Relaxed structures: Mg2CdHg4Te7

In Mg2CdHg4Te7, one Te atom in 21 (site 5 of 7) was replaced by As or Se. All runs used one cell of 42 atoms, in which the atoms and the lattice relaxed.

Mg2CdHg4Te7 (started in Cm), relaxed in HSEsol:
{"group": "R3m", "cell": {"a": 4.576, "c": 78.028}, "sites": [["Cd", "3a", 0, 0, 0.2858], ["Hg", "3a", 0, 0, 0.1431], ["Hg", "3a", 0, 0, 0.4285], ["Hg", "3a", 0, 0, 0.5713], ["Hg", "3a", 0, 0, 0.714], ["Mg", "3a", 0, 0, 0.8569], ["Mg", "3a", 0, 0, 0.9997], ["Te", "3a", 0, 0, 0.0354], ["Te", "3a", 0, 0, 0.1792], ["Te", "3a", 0, 0, 0.3219], ["Te", "3a", 0, 0, 0.4645], ["Te", "3a", 0, 0, 0.6072], ["Te", "3a", 0, 0, 0.7499], ["Te", "3a", 0, 0, 0.8926]]}

Mg2CdHg4Te7 (Cm), relaxed in HSE06:
{"group": "Cm", "cell": {"a": 8.018, "b": 4.629, "c": 26.453, "beta": 95.8}, "sites": [["Cd", "2a", 0.2142, 0.5, 0.1424], ["Hg", "2a", 0.0714, 0.5, 0.7145], ["Hg", "2a", 0.286, 0, 0.8582], ["Hg", "2a", 0.3567, 0.5, 0.5701], ["Hg", "2a", 0.4288, 0, 0.2863], ["Mg", "2a", 0.0003, 0, 0.0011], ["Mg", "2a", 0.1431, 0, 0.4293], ["Te", "2a", 0.0355, 0.5, 0.6064], ["Te", "2a", 0.1075, 0, 0.3226], ["Te", "2a", 0.178, 0.5, 0.0341], ["Te", "2a", 0.2501, 0, 0.7504], ["Te", "2a", 0.3206, 0.5, 0.4618], ["Te", "2a", 0.3929, 0, 0.1785], ["Te", "2a", 0.4648, 0.5, 0.8945]]}

As substituting for Te (site 5 of 7) in Mg2CdHg4Te7 (Cm), 1 in 21, relaxed in r2SCAN:
42
Lattice="-6.9149 -3.9921 0.0009 -0.0016 -7.9815 -0.0001 2.3013 1.3311 26.2755" pbc="T T T"
Mg -4.619 -7.987 0.086
Mg -2.313 -3.996 0.085
Mg -0.007 -0.005 0.09
Te -2.316 -6.656 0.928
Te -4.616 -2.665 0.928
Te -0.009 -2.668 0.928
Cd -2.303 -6.661 3.804
Cd -4.624 -2.671 3.804
Cd -0.006 -2.655 3.804
Te -4.614 -5.327 4.746
Te -0.006 -5.324 4.745
Te -2.312 -1.336 4.745
Hg 0 -5.591 7.638
Hg -4.845 -5.185 7.638
Hg -2.065 -1.192 7.636
Te -4.609 -7.982 8.368
Te -2.305 -3.99 8.367
As 0.002 0.001 8.595
Mg -4.606 -7.978 11.151
Mg 0.004 -7.977 11.195
Mg -2.3 -3.986 11.151
Te -2.309 -6.642 12.07
Te -4.597 -2.652 12.071
Te 0.004 -2.665 12.069
Hg -2.311 -6.641 14.889
Hg -4.595 -2.651 14.89
Hg 0.005 -2.667 14.888
Te -4.613 -5.314 15.908
Te 0.003 -5.324 15.907
Te -2.295 -1.323 15.907
Hg -2.307 -9.309 18.73
Hg -4.613 -5.32 18.731
Hg -0.003 -5.32 18.73
Te -4.613 -7.982 19.722
Te -2.308 -3.99 19.722
Te -0.002 0.001 19.726
Hg -4.618 -7.985 22.562
Hg -0.008 -7.982 22.566
Hg -2.313 -3.992 22.561
Te -2.314 -6.653 23.532
Te -4.617 -2.663 23.536
Te -0.008 -2.663 23.532

As substituting for Te (site 5 of 7) in Mg2CdHg4Te7 (Cm), 1 in 21, relaxed in PBEsol:
42
Lattice="-6.8533 -3.9568 0.0087 0.0006 -7.9146 0.0043 2.2595 1.3049 26.0888" pbc="T T T"
Mg -4.568 -7.914 0.087
Mg -2.283 -3.957 0.083
Mg 0.001 0 0.085
Te -2.284 -6.593 0.94
Te -4.564 -2.636 0.941
Te 0.002 -2.64 0.936
Cd -2.275 -6.599 3.784
Cd -4.575 -2.642 3.785
Cd 0.002 -2.629 3.78
Te -4.564 -5.276 4.72
Te 0.003 -5.273 4.716
Te -2.282 -1.318 4.716
Hg -0.006 -5.537 7.577
Hg -4.797 -5.151 7.582
Hg -2.085 -1.204 7.58
Te -4.577 -7.916 8.3
Te -2.29 -3.964 8.296
As -0.011 -0.006 8.512
Mg -4.587 -7.925 11.076
Mg -2.303 -3.968 11.072
Mg -0.021 -0.012 11.107
Te -2.31 -6.6 12.007
Te -0.017 -2.658 12.002
Te -4.58 -2.644 12.004
Hg -2.307 -6.599 14.803
Hg -0.015 -2.656 14.799
Hg -4.576 -2.642 14.801
Te -4.589 -5.281 15.812
Te -0.014 -5.291 15.808
Te -2.294 -1.324 15.808
Hg -4.588 -5.285 18.611
Hg -0.018 -5.288 18.606
Hg -2.302 -1.328 18.607
Te -4.586 -7.924 19.594
Te -2.302 -3.967 19.59
Te -0.018 -0.01 19.59
Hg -4.588 -7.926 22.408
Hg -2.305 -3.968 22.404
Hg -0.019 -0.01 22.405
Te -2.304 -6.606 23.358
Te -4.587 -2.648 23.362
Te -0.019 -2.65 23.353

As substituting for Te (site 5 of 7) in Mg2CdHg4Te7 (Cm), 1 in 21, relaxed in HSE06:
42
Lattice="-6.9054 -3.9866 0.0009 -0.0009 -7.9715 0.0006 2.2996 1.327 26.3134" pbc="T T T"
Mg -4.604 -7.972 0.055
Mg -2.302 -3.987 0.055
Mg 0 0 0.058
Te -2.304 -6.643 0.925
Te -4.602 -2.657 0.924
Te -0.001 -2.659 0.925
Cd -2.293 -6.65 3.787
Cd -4.612 -2.664 3.786
Cd -0.001 -2.646 3.786
Te -4.603 -5.317 4.755
Te -0.001 -5.313 4.754
Te -2.305 -1.331 4.757
Hg -2.078 -9.17 7.627
Hg 0.003 -5.573 7.622
Hg -4.827 -5.181 7.624
Te -4.606 -7.972 8.407
Te -2.302 -3.988 8.407
As -0.001 0 8.604
Mg -4.606 -7.973 11.208
Mg -2.304 -3.988 11.208
Mg -0.001 -0.001 11.218
Te -2.309 -6.642 12.116
Te -4.6 -2.656 12.116
Te -0.002 -2.664 12.115
Hg -2.309 -6.641 14.94
Hg -4.6 -2.655 14.94
Hg -0.002 -2.664 14.94
Te -4.609 -5.314 15.938
Te -0.002 -5.319 15.938
Te -2.3 -1.328 15.938
Hg -4.606 -5.316 18.766
Hg -0.002 -5.316 18.766
Hg -2.303 -1.33 18.766
Te -4.606 -7.973 19.745
Te -2.304 -3.987 19.745
Te -0.001 -0.001 19.746
Hg -4.606 -7.974 22.582
Hg -2.304 -3.987 22.582
Hg -0.001 -0.001 22.583
Te -2.305 -6.645 23.55
Te -0.002 -2.659 23.549
Te -4.605 -2.659 23.552

Se substituting for Te (site 5 of 7) in Mg2CdHg4Te7 (Cm), 1 in 21, relaxed in r2SCAN:
42
Lattice="-6.9272 -3.9994 0 -0.0002 -7.9984 0 2.309 1.3331 26.2517" pbc="T T T"
Mg -4.618 -7.999 0.056
Mg -2.309 -3.999 0.056
Mg -0.001 0 0.069
Te -2.313 -6.663 0.93
Te -4.615 -2.665 0.93
Te 0 -2.671 0.93
Cd -2.319 -6.659 3.778
Cd -4.608 -2.661 3.778
Cd 0 -2.678 3.778
Te -4.633 -5.324 4.733
Te 0 -5.349 4.733
Te -2.294 -1.325 4.732
Hg -0.001 -5.419 7.579
Hg -4.694 -5.289 7.579
Hg -2.234 -1.29 7.578
Te -4.619 -7.999 8.479
Te -2.31 -3.999 8.479
Se -0.001 0 8.462
Mg 0 0 11.054
Mg -4.618 -7.999 11.276
Mg -2.309 -3.999 11.275
Te -2.279 -6.683 12.056
Te -4.648 -2.683 12.056
Te 0 -2.632 12.056
Hg -2.274 -6.686 14.911
Hg -4.654 -2.687 14.912
Hg 0 -2.625 14.911
Te -4.597 -5.345 15.888
Te -0.001 -5.308 15.888
Te -2.331 -1.346 15.888
Hg -4.616 -5.335 18.729
Hg -0.001 -5.329 18.729
Hg -2.312 -1.335 18.729
Te -4.619 -7.999 19.701
Te -2.31 -3.999 19.701
Te 0 0 19.689
Hg -4.617 -8 22.536
Hg -2.31 -3.997 22.536
Hg 0.004 0.002 22.522
Te -2.306 -6.666 23.504
Te -4.619 -2.667 23.514
Te 0.001 -2.663 23.504

Se substituting for Te (site 5 of 7) in Mg2CdHg4Te7 (Cm), 1 in 21, relaxed in PBEsol:
42
Lattice="-6.8753 -3.9692 0.0004 -0.0009 -7.9369 0.0003 2.2909 1.3221 26.0362" pbc="T T T"
Mg -4.584 -7.938 0.058
Mg -2.293 -3.968 0.057
Mg -0.001 -0.001 0.072
Te -2.297 -6.612 0.935
Te -0.001 -2.651 0.935
Te -4.581 -2.645 0.935
Cd -2.302 -6.609 3.758
Cd 0 -2.657 3.758
Cd -4.574 -2.641 3.758
Te -4.598 -5.284 4.695
Te -0.001 -5.308 4.695
Te -2.278 -1.316 4.694
Hg -0.001 -5.377 7.519
Hg -4.658 -5.249 7.519
Hg -2.218 -1.281 7.519
Te -4.585 -7.938 8.393
Te -2.293 -3.969 8.393
Se -0.001 -0.001 8.361
Mg 0 0 10.943
Mg -4.584 -7.938 11.174
Mg -2.293 -3.969 11.174
Te -2.26 -6.634 11.972
Te -4.617 -2.666 11.973
Te -0.001 -2.608 11.972
Hg -2.265 -6.63 14.792
Hg -4.61 -2.662 14.793
Hg 0 -2.615 14.792
Te -4.567 -5.303 15.765
Te -0.001 -5.271 15.765
Te -2.31 -1.334 15.765
Hg -4.581 -5.295 18.574
Hg -0.002 -5.287 18.574
Hg -2.295 -1.325 18.574
Te -4.585 -7.939 19.54
Te -2.294 -3.969 19.54
Te 0 0 19.526
Hg 0.002 0.001 22.337
Hg -4.584 -7.94 22.351
Hg -2.295 -3.967 22.351
Te -2.291 -6.616 23.293
Te -4.586 -2.648 23.304
Te -0.001 -2.644 23.293

Se substituting for Te (site 5 of 7) in Mg2CdHg4Te7 (Cm), 1 in 21, relaxed in HSEsol:
42
Lattice="-6.8435 -3.9511 -0.0002 -0.0001 -7.902 -0.0001 2.2816 1.3173 25.9193" pbc="T T T"
Mg -4.562 -7.903 0.04
Mg -2.281 -3.95 0.04
Mg -0.001 0 0.054
Te -2.285 -6.582 0.927
Te -4.559 -2.632 0.927
Te 0 -2.639 0.927
Cd -2.291 -6.579 3.738
Cd -4.553 -2.629 3.738
Cd 0 -2.646 3.738
Te -4.577 -5.26 4.68
Te 0 -5.285 4.68
Te -2.267 -1.309 4.679
Hg 0 -5.353 7.486
Hg -4.636 -5.225 7.486
Hg -2.207 -1.274 7.485
Se 0 0 8.334
Te -4.562 -7.902 8.361
Te -2.281 -3.951 8.361
Mg 0 0 10.914
Mg -4.562 -7.902 11.137
Mg -2.281 -3.951 11.137
Te -2.25 -6.603 11.933
Te -4.594 -2.652 11.933
Te 0 -2.598 11.933
Hg -2.254 -6.6 14.743
Hg -4.588 -2.649 14.744
Hg 0.001 -2.604 14.743
Te -4.545 -5.277 15.691
Te 0 -5.248 15.691
Te -2.297 -1.326 15.691
Hg -4.559 -5.27 18.493
Hg 0 -5.265 18.493
Hg -2.282 -1.318 18.493
Te -4.562 -7.902 19.437
Te -2.281 -3.95 19.437
Te 0.001 0.001 19.428
Hg -4.562 -7.904 22.234
Hg -2.283 -3.95 22.234
Hg 0.002 0.001 22.225
Te -2.28 -6.586 23.176
Te -4.564 -2.635 23.185
Te 0 -2.632 23.176

Se substituting for Te (site 5 of 7) in Mg2CdHg4Te7 (Cm), 1 in 21, relaxed in HSE06:
42
Lattice="-6.9235 -3.9973 0 -0.0001 -7.9943 0 2.3079 1.3324 26.2261" pbc="T T T"
Mg -4.615 -7.995 0.044
Mg -2.308 -3.997 0.044
Mg 0 0 0.056
Te -2.311 -6.659 0.927
Te -4.612 -2.663 0.927
Te 0 -2.669 0.927
Cd -2.317 -6.657 3.774
Cd -4.607 -2.66 3.774
Cd 0 -2.675 3.774
Te -4.63 -5.322 4.735
Te 0 -5.346 4.735
Te -2.294 -1.324 4.735
Hg 0 -5.416 7.575
Hg -4.69 -5.286 7.575
Hg -2.233 -1.289 7.575
Te -4.616 -7.994 8.468
Te -2.308 -3.997 8.468
Se 0 0 8.451
Mg 0 0 11.051
Mg -4.616 -7.995 11.264
Mg -2.308 -3.997 11.265
Te -2.28 -6.678 12.059
Te -4.644 -2.681 12.06
Te 0 -2.632 12.059
Hg -2.282 -6.677 14.907
Hg -4.641 -2.68 14.907
Hg 0 -2.635 14.907
Te -4.6 -5.339 15.873
Te 0 -5.312 15.873
Te -2.323 -1.341 15.873
Hg -4.613 -5.331 18.713
Hg 0 -5.327 18.713
Hg -2.309 -1.333 18.713
Te -4.616 -7.995 19.674
Te -2.308 -3.997 19.674
Te 0.001 0 19.666
Hg -4.615 -7.996 22.507
Hg -2.309 -3.996 22.507
Hg 0.002 0.001 22.499
Te -2.306 -6.662 23.467
Te -4.617 -2.665 23.476
Te 0 -2.663 23.467
